Relaxed structures: RbSn2Br5

In RbSn2Br5, one Rb atom in 4 was replaced by Na or K. All runs used one cell of 32 atoms, in which the atoms and the lattice relaxed.

RbSn2Br5 (Fmmm), relaxed in r2SCAN (VASP):
{"group": "Fmmm", "cell": {"a": 11.992, "b": 12.001, "c": 14.992}, "sites": [["Br", "8e", 0.25, 0.25, 0], ["Br", "16m", 0, 0.1618, 0.1335], ["Br", "16n", 0.1618, 0, 0.3665], ["Rb", "8f", 0.25, 0.25, 0.25], ["Sn", "8g", 0.1826, 0, 0], ["Sn", "8h", 0, 0.1828, 0.5]]}

RbSn2Br5 (Fmmm), relaxed in PBEsol (VASP):
{"group": "Fmmm", "cell": {"a": 11.62, "b": 11.626, "c": 14.816}, "sites": [["Br", "8e", 0.25, 0.25, 0], ["Br", "16m", 0, 0.1584, 0.1321], ["Br", "16n", 0.1584, 0, 0.3679], ["Rb", "8f", 0.25, 0.25, 0.25], ["Sn", "8g", 0.1685, 0, 0], ["Sn", "8h", 0, 0.1686, 0.5]]}

Na substituting for Rb in RbSn2Br5 (Fmmm), 1 in 4, relaxed in r2SCAN (VASP):
{"group": "C222", "cell": {"a": 11.895, "b": 14.883, "c": 11.916}, "sites": [["Br", "4g", 0, 0.2367, 0], ["Br", "4h", 0, 0.255, 0.5], ["Br", "8l", 0.0832, 0.387, 0.2383], ["Br", "8l", 0.0903, 0.1167, 0.2533], ["Br", "8l", 0.2353, 0.3862, 0.9167], ["Br", "8l", 0.2492, 0.1156, 0.59], ["Na", "2b", 0, 0.5, 0], ["Rb", "2a", 0, 0, 0], ["Rb", "2c", 0, 0.5, 0.5], ["Rb", "2d", 0, 0, 0.5], ["Sn", "4k", 0.25, 0.25, 0.0729], ["Sn", "4k", 0.25, 0.25, 0.4336], ["Sn", "8l", 0.0699, 0.2512, 0.754]]}

Na substituting for Rb in RbSn2Br5 (Fmmm), 1 in 4, relaxed in PBEsol (VASP):
{"group": "C222", "cell": {"a": 11.551, "b": 14.654, "c": 11.568}, "sites": [["Br", "4g", 0, 0.2366, 0], ["Br", "4h", 0, 0.254, 0.5], ["Br", "8l", 0.0866, 0.3864, 0.2395], ["Br", "8l", 0.0941, 0.1175, 0.2534], ["Br", "8l", 0.235, 0.386, 0.9127], ["Br", "8l", 0.2497, 0.3836, 0.5927], ["Na", "2b", 0, 0.5, 0], ["Rb", "2a", 0, 0, 0], ["Rb", "2c", 0, 0.5, 0.5], ["Rb", "2d", 0, 0, 0.5], ["Sn", "4k", 0.25, 0.25, 0.0851], ["Sn", "4k", 0.25, 0.25, 0.4201], ["Sn", "8l", 0.0829, 0.2527, 0.7534]]}

Na substituting for Rb in RbSn2Br5 (Fmmm), 1 in 4, relaxed in HSE06 (VASP):
{"group": "C222", "cell": {"a": 11.953, "b": 15.193, "c": 11.947}, "sites": [["Br", "4g", 0, 0.2339, 0], ["Br", "4h", 0, 0.2576, 0.5], ["Br", "8l", 0.0825, 0.3843, 0.2363], ["Br", "8l", 0.0901, 0.1206, 0.2547], ["Br", "8l", 0.2338, 0.3828, 0.9175], ["Br", "8l", 0.2479, 0.1188, 0.5899], ["Na", "2b", 0, 0.5, 0], ["Rb", "2a", 0, 0, 0], ["Rb", "2c", 0, 0.5, 0.5], ["Rb", "2d", 0, 0, 0.5], ["Sn", "4k", 0.25, 0.25, 0.0727], ["Sn", "4k", 0.25, 0.25, 0.4346], ["Sn", "8l", 0.0691, 0.2517, 0.7544]]}

K substituting for Rb in RbSn2Br5 (Fmmm), 1 in 4, relaxed in r2SCAN (VASP):
{"group": "C222", "cell": {"a": 11.964, "b": 14.919, "c": 11.974}, "sites": [["Br", "4g", 0, 0.2469, 0], ["Br", "4h", 0, 0.2518, 0.5], ["Br", "8l", 0.0867, 0.385, 0.2463], ["Br", "8l", 0.0887, 0.1165, 0.2508], ["Br", "8l", 0.2459, 0.3847, 0.9132], ["Br", "8l", 0.2496, 0.116, 0.5887], ["K", "2b", 0, 0.5, 0], ["Rb", "2a", 0, 0, 0], ["Rb", "2c", 0, 0.5, 0.5], ["Rb", "2d", 0, 0, 0.5], ["Sn", "4k", 0.25, 0.25, 0.0689], ["Sn", "4k", 0.25, 0.25, 0.4329], ["Sn", "8l", 0.0682, 0.2505, 0.7513]]}

K substituting for Rb in RbSn2Br5 (Fmmm), 1 in 4, relaxed in PBEsol (VASP):
{"group": "C222", "cell": {"a": 11.601, "b": 14.722, "c": 11.608}, "sites": [["Br", "4g", 0, 0.2465, 0], ["Br", "4h", 0, 0.2514, 0.5], ["Br", "8l", 0.09, 0.3839, 0.2468], ["Br", "8l", 0.0922, 0.1176, 0.251], ["Br", "8l", 0.2458, 0.3836, 0.9094], ["Br", "8l", 0.25, 0.1172, 0.5917], ["K", "2b", 0, 0.5, 0], ["Rb", "2a", 0, 0, 0], ["Rb", "2c", 0, 0.5, 0.5], ["Rb", "2d", 0, 0, 0.5], ["Sn", "4k", 0.25, 0.25, 0.0824], ["Sn", "4k", 0.25, 0.25, 0.4186], ["Sn", "8l", 0.082, 0.2509, 0.7509]]}

K substituting for Rb in RbSn2Br5 (Fmmm), 1 in 4, relaxed in HSE06 (VASP):
{"group": "C222", "cell": {"a": 12.018, "b": 15.275, "c": 12.004}, "sites": [["Br", "4g", 0, 0.2456, 0], ["Br", "4h", 0, 0.2525, 0.5], ["Br", "8l", 0.0859, 0.3816, 0.2458], ["Br", "8l", 0.0884, 0.1201, 0.2513], ["Br", "8l", 0.2454, 0.3811, 0.9138], ["Br", "8l", 0.2492, 0.1195, 0.5882], ["K", "2b", 0, 0.5, 0], ["Rb", "2a", 0, 0, 0], ["Rb", "2c", 0, 0.5, 0.5], ["Rb", "2d", 0, 0, 0.5], ["Sn", "4k", 0.25, 0.25, 0.0685], ["Sn", "4k", 0.25, 0.25, 0.4336], ["Sn", "8l", 0.0674, 0.2505, 0.7513]]}
